Relaxed structures: PbCd3Se2Te2

In PbCd3Se2Te2, every Cd atom was replaced by Zn or Hg. Each began in the structure of PbCd3Se2Te2, and the atoms and the lattice relaxed within its symmetry.

PbZn3Se2Te2 (R3m), held on the lattice of PbCd3Se2Te2, relaxed in PBE (VASP):
{"group": "R3m", "cell": {"a": 4.274, "c": 41.923}, "sites": [["Pb", "3a", 0, 0, 0.2502], ["Se", "3a", 0, 0, 0.1349], ["Se", "3a", 0, 0, 0.6433], ["Te", "3a", 0, 0, 0.3875], ["Te", "3a", 0, 0, 0.8754], ["Zn", "3a", 0, 0, 0.4806], ["Zn", "3a", 0, 0, 0.7397], ["Zn", "3a", 0, 0, 0.9883]]}
